Relaxed structures: HfZrTi2S8

Biaxial strain was applied to HfZrTi2S8 in the (0001) plane. Positive strain is tensile. The atoms and the rest of the lattice relaxed, so that the only stress is the imposed one.

HfZrTi2S8 (P3m1), +1.5% biaxial strain in the (0001) plane, relaxed in PBE+D3(BJ) (GPAW):
{"group": "P3m1", "cell": {"a": 3.556, "c": 22.319}, "sites": [["Hf", "1a", 0, 0, 0.7537], ["S", "1b", "1/3", "2/3", 0.0648], ["S", "1b", "1/3", "2/3", 0.3065], ["S", "1b", "1/3", "2/3", 0.5627], ["S", "1b", "1/3", "2/3", 0.8201], ["S", "1c", "2/3", "1/3", 0.1858], ["S", "1c", "2/3", "1/3", 0.4288], ["S", "1c", "2/3", "1/3", 0.6874], ["S", "1c", "2/3", "1/3", 0.9441], ["Ti", "1a", 0, 0, 0.0044], ["Ti", "1a", 0, 0, 0.2461], ["Zr", "1a", 0, 0, 0.4958]]}

HfZrTi2S8 (P3m1), +3% biaxial strain in the (0001) plane, relaxed in PBE+D3(BJ) (GPAW):
{"group": "P3m1", "cell": {"a": 3.608, "c": 22.172}, "sites": [["Hf", "1a", 0, 0, 0.7539], ["S", "1b", "1/3", "2/3", 0.0644], ["S", "1b", "1/3", "2/3", 0.3056], ["S", "1b", "1/3", "2/3", 0.5618], ["S", "1b", "1/3", "2/3", 0.8196], ["S", "1c", "2/3", "1/3", 0.1863], ["S", "1c", "2/3", "1/3", 0.4292], ["S", "1c", "2/3", "1/3", 0.6882], ["S", "1c", "2/3", "1/3", 0.945], ["Ti", "1a", 0, 0, 0.0046], ["Ti", "1a", 0, 0, 0.246], ["Zr", "1a", 0, 0, 0.4955]]}

HfZrTi2S8 (P3m1), +4.5% biaxial strain in the (0001) plane, relaxed in PBE+D3(BJ) (GPAW):
{"group": "P3m1", "cell": {"a": 3.661, "c": 22.005}, "sites": [["Hf", "1a", 0, 0, 0.7541], ["S", "1b", "1/3", "2/3", 0.0638], ["S", "1b", "1/3", "2/3", 0.3046], ["S", "1b", "1/3", "2/3", 0.5611], ["S", "1b", "1/3", "2/3", 0.8192], ["S", "1c", "2/3", "1/3", 0.1867], ["S", "1c", "2/3", "1/3", 0.4298], ["S", "1c", "2/3", "1/3", 0.6891], ["S", "1c", "2/3", "1/3", 0.9458], ["Ti", "1a", 0, 0, 0.0047], ["Ti", "1a", 0, 0, 0.2457], ["Zr", "1a", 0, 0, 0.4955]]}

HfZrTi2S8 (P3m1), +4.5% biaxial strain in the (0001) plane, other dimensions held, relaxed in PBE+D3(BJ) (GPAW):
{"group": "P3m1", "cell": {"a": 3.661, "c": 22.453}, "sites": [["Hf", "1a", 0, 0, 0.7541], ["S", "1b", "1/3", "2/3", 0.063], ["S", "1b", "1/3", "2/3", 0.3037], ["S", "1b", "1/3", "2/3", 0.5598], ["S", "1b", "1/3", "2/3", 0.8181], ["S", "1c", "2/3", "1/3", 0.1876], ["S", "1c", "2/3", "1/3", 0.4307], ["S", "1c", "2/3", "1/3", 0.6902], ["S", "1c", "2/3", "1/3", 0.9469], ["Ti", "1a", 0, 0, 0.0049], ["Ti", "1a", 0, 0, 0.2457], ["Zr", "1a", 0, 0, 0.4953]]}
